Relaxed structures: ErFe2Ge2

Films of ErFe2Ge2 with (100) faces were cut to different thicknesses. Each has the bulk's composition, and bare surfaces. The in-plane lattice was held at the bulk's, and all atoms relaxed.

ErFe2Ge2 (I4/mmm), spin-polarized, relaxed in PBEsol:
{"group": "I4/mmm", "cell": {"a": 3.917, "c": 10.067}, "sites": [["Er", "2a", 0, 0, 0], ["Fe", "4d", 0, 0.5, 0.25], ["Ge", "4e", 0, 0, 0.3729]]}

The (100) surface of ErFe2Ge2 (I4/mmm), 3.9 Å film, spin-polarized, relaxed in PBEsol:
10
Lattice="10.0665 0 0 0 3.9174 0 0 0 14.9587" pbc="T T F"
Ge 1.323 1.959 6.097
Ge 8.743 1.959 6.097
Fe 2.473 0 6.795
Fe 7.593 0 6.795
Er 5.033 1.959 6.931
Er 0 0 8.028
Fe 2.56 1.959 8.163
Fe 7.506 1.959 8.163
Ge 3.71 0 8.861
Ge 6.357 0 8.861

The (100) surface of ErFe2Ge2 (I4/mmm), 5.9 Å film, spin-polarized, relaxed in PBEsol (doubtful):
15
Lattice="10.0665 0 0 0 3.9174 0 0 0 16.9173" pbc="T T F"
Ge 1.276 1.959 6.291
Ge 8.791 1.959 6.291
Er 5.033 1.959 6.511
Fe 2.347 0 6.826
Fe 7.719 0 6.826
Er 0 0 8.459
Ge 3.873 0 8.459
Ge 6.193 0 8.459
Fe 2.468 1.959 8.459
Fe 7.598 1.959 8.459
Fe 2.347 0 10.092
Fe 7.719 0 10.092
Er 5.033 1.959 10.406
Ge 1.276 1.959 10.626
Ge 8.791 1.959 10.626
